Relaxed structures: Bi2Si3O9

In Bi2Si3O9, one O atom in 18 (next to 2 Si) was replaced by H, S or Se. All runs used one cell of 28 atoms, in which the atoms and the lattice relaxed.

H substituting for O (next to 2 Si) in Bi2Si3O9 (P63/m), 1 in 18, relaxed in r2SCAN (VASP):
28
Lattice="6.8739 0.0475 0 -3.3966 5.9019 0 0 0 9.5548" pbc="T T T"
Bi 0.043 3.953 0.234
O 2.6 0.455 1.008
O 5.209 2.082 1.046
O 2.518 3.49 1.014
Si 1.789 0.398 2.389
Si 5.706 1.334 2.389
O 0.481 1.371 2.389
Si 2.834 4.261 2.389
H -2.535 4.749 2.389
O 1.941 5.64 2.389
O 5.209 2.082 3.731
O 2.6 0.455 3.77
O 2.518 3.49 3.763
Bi 0.043 3.953 4.543
Bi 3.483 1.994 5.088
O 0.951 2.455 5.825
O -1.721 3.896 5.814
O 0.892 5.518 5.821
O 1.518 0.31 7.166
O 5.88 1.184 7.166
Si 0.561 1.648 7.166
O 3.005 4.502 7.166
Si -2.229 4.618 7.166
Si 1.787 5.592 7.166
O 0.951 2.455 8.507
O -1.721 3.896 8.518
O 0.892 5.518 8.511
Bi 3.483 1.994 9.244

H substituting for O (next to 2 Si) in Bi2Si3O9 (P63/m), 1 in 18, relaxed in PBEsol (VASP):
28
Lattice="6.8381 0.024 0 -3.3989 5.871 0 0 0 9.6289" pbc="T T T"
Bi 0.028 3.914 0.245
O 2.587 0.39 1.016
O 2.47 3.46 1.02
O 5.187 2.098 1.055
Si 1.779 0.383 2.407
Si 5.673 1.342 2.407
O 0.493 1.391 2.407
Si 2.779 4.223 2.407
H -2.529 4.727 2.407
O 1.891 5.612 2.407
O 2.587 0.39 3.799
O 5.187 2.098 3.76
O 2.47 3.46 3.795
Bi 0.028 3.914 4.57
Bi 3.452 1.963 5.149
O 0.992 2.434 5.867
O -1.747 3.826 5.859
O 0.847 5.508 5.865
O 1.54 0.285 7.222
O 5.857 1.182 7.222
Si 0.589 1.636 7.222
O 2.947 4.443 7.222
Si -2.242 4.561 7.222
Si 1.744 5.561 7.222
O 0.992 2.434 8.577
O -1.747 3.826 8.584
O 0.847 5.508 8.578
Bi 3.452 1.963 9.294

S substituting for O (next to 2 Si) in Bi2Si3O9 (P63/m), 1 in 18, relaxed in r2SCAN (VASP):
28
Lattice="6.9393 0.1305 0 -3.3563 6.0148 0 0 0 9.6694" pbc="T T T"
Bi 0.093 4.078 0.127
O 5.262 2.054 1.044
O 2.681 0.686 1.061
O 2.504 3.57 1.058
Si 1.82 0.59 2.417
Si 5.774 1.375 2.417
O 0.465 1.481 2.417
Si 2.889 4.355 2.417
S -1.969 4.533 2.417
O 2.106 5.781 2.417
O 2.681 0.686 3.774
O 5.262 2.054 3.79
O 2.504 3.57 3.777
Bi 0.093 4.078 4.707
Bi 3.55 2.118 5.059
O 0.911 2.508 5.922
O -1.698 4.015 5.911
O 0.951 5.682 5.913
O 1.456 0.329 7.252
O 5.895 1.275 7.252
Si 0.516 1.677 7.252
Si -2.226 4.742 7.252
O 3.074 4.692 7.252
Si 1.856 5.784 7.252
O 0.911 2.508 8.582
O -1.698 4.015 8.593
O 0.951 5.682 8.591
Bi 3.55 2.118 9.445

S substituting for O (next to 2 Si) in Bi2Si3O9 (P63/m), 1 in 18, relaxed in PBEsol (VASP):
28
Lattice="6.8913 0.1321 0 -3.3311 5.9814 0 0 0 9.7313" pbc="T T T"
Bi 0.081 4.061 0.137
O 5.251 2.075 1.044
O 2.696 0.644 1.064
O 2.459 3.547 1.063
Si 1.833 0.572 2.433
Si 5.746 1.39 2.433
O 0.491 1.494 2.433
Si 2.863 4.324 2.433
S -1.931 4.476 2.433
O 2.086 5.76 2.433
O 2.696 0.644 3.801
O 5.251 2.075 3.822
O 2.459 3.547 3.802
Bi 0.081 4.061 4.729
Bi 3.528 2.104 5.1
O -1.712 3.956 5.945
O 0.913 5.689 5.947
O 0.941 2.501 5.957
O 1.459 0.317 7.298
O 5.842 1.3 7.298
Si 0.527 1.68 7.298
Si -2.225 4.696 7.298
O 3.02 4.652 7.298
Si 1.819 5.772 7.298
O 0.941 2.501 8.64
O 0.913 5.689 8.65
O -1.712 3.956 8.652
Bi 3.528 2.104 9.497

Se substituting for O (next to 2 Si) in Bi2Si3O9 (P63/m), 1 in 18, relaxed in r2SCAN (VASP):
28
Lattice="6.9717 0.1763 0 -3.3323 6.0674 0 0 0 9.765" pbc="T T T"
Bi 0.143 4.157 0.06
O 2.689 0.744 1.077
O 5.278 2.048 1.065
O 2.509 3.614 1.077
Si 1.841 0.637 2.441
Si 5.801 1.386 2.441
O 0.454 1.472 2.441
Si 2.889 4.392 2.441
Se -1.861 4.492 2.441
O 2.158 5.842 2.441
O 2.689 0.744 3.806
O 5.278 2.048 3.818
O 2.509 3.614 3.805
Bi 0.143 4.157 4.823
Bi 3.582 2.155 5.083
O 0.932 2.537 5.998
O -1.672 4.076 5.986
O 1.001 5.805 5.988
O 1.453 0.339 7.324
O 5.937 1.35 7.324
Si 0.531 1.699 7.324
Si -2.21 4.803 7.324
O 3.121 4.812 7.324
Si 1.914 5.915 7.324
O 0.932 2.537 8.65
O -1.672 4.076 8.662
O 1.001 5.805 8.66
Bi 3.582 2.155 9.565

Se substituting for O (next to 2 Si) in Bi2Si3O9 (P63/m), 1 in 18, relaxed in PBEsol (VASP):
28
Lattice="6.9218 0.1787 0 -3.3055 6.0336 0 0 0 9.8151" pbc="T T T"
Bi 0.131 4.14 0.068
O 2.707 0.701 1.077
O 5.269 2.073 1.061
O 2.461 3.593 1.079
Si 1.857 0.619 2.454
Si 5.773 1.405 2.454
O 0.483 1.488 2.454
Se -1.821 4.434 2.454
Si 2.861 4.362 2.454
O 2.141 5.824 2.454
O 2.707 0.701 3.831
O 5.269 2.073 3.846
O 2.461 3.593 3.828
Bi 0.131 4.14 4.84
Bi 3.562 2.144 5.12
O 0.965 2.528 6.024
O -1.691 4.011 6.011
O 0.961 5.817 6.013
O 1.453 0.321 7.361
O 5.884 1.377 7.361
Si 0.545 1.698 7.361
Si -2.212 4.751 7.361
O 3.061 4.772 7.361
Si 1.876 5.907 7.361
O 0.965 2.528 8.698
O -1.691 4.011 8.712
O 0.961 5.817 8.709
Bi 3.562 2.144 9.603
